Relaxed structures: ZrTiN2

Films of ZrTiN2 with (110) faces were cut to different thicknesses. Each has the bulk's composition, and bare surfaces. Indices refer to the conventional cell of the ordered crystal (P4/mmm). On the cubic axes of the simpler crystal in which Ti and Zr aren't told apart, (110) is of the type {100}. The in-plane lattice was held at the bulk's, and all atoms relaxed.

The (110) surface of ZrTiN2 (P4/mmm), 4.4 Å film, relaxed in PBEsol (VASP):
8
Lattice="4.4003 0 0 0 4.4121 0 0 0 15.2046" pbc="T T F"
N 2.2 0 6.519
N 0 2.206 6.479
Zr 2.2 2.206 6.518
Ti 0 0 6.668
Ti 0 2.206 8.536
N 0 0 8.726
Zr 2.2 0 8.687
N 2.2 2.206 8.685

The (110) surface of ZrTiN2 (P4/mmm), 6.6 Å film, relaxed in PBEsol (VASP):
12
Lattice="4.4003 0 0 0 4.4121 0 0 0 17.4092" pbc="T T F"
N 2.2 0 6.414
N 0 2.206 6.494
Zr 2.2 2.206 6.574
Ti 0 0 6.706
N 0 0 8.705
Zr 2.2 0 8.705
Ti 0 2.206 8.705
N 2.2 2.206 8.705
Ti 0 0 10.703
Zr 2.2 2.206 10.835
N 0 2.206 10.915
N 2.2 0 10.995

The (110) surface of ZrTiN2 (P4/mmm), 8.8 Å film, relaxed in PBEsol (VASP):
16
Lattice="4.4003 0 0 0 4.4121 0 0 0 19.6138" pbc="T T F"
N 2.2 0 6.43
N 0 2.206 6.563
Zr 2.2 2.206 6.553
Ti 0 0 6.736
N 2.2 2.206 8.63
N 0 0 8.699
Zr 2.2 0 8.738
Ti 0 2.206 8.805
Ti 0 0 10.809
N 0 2.206 10.914
Zr 2.2 2.206 10.876
N 2.2 0 10.984
Ti 0 2.206 12.878
N 0 0 13.051
Zr 2.2 0 13.061
N 2.2 2.206 13.184
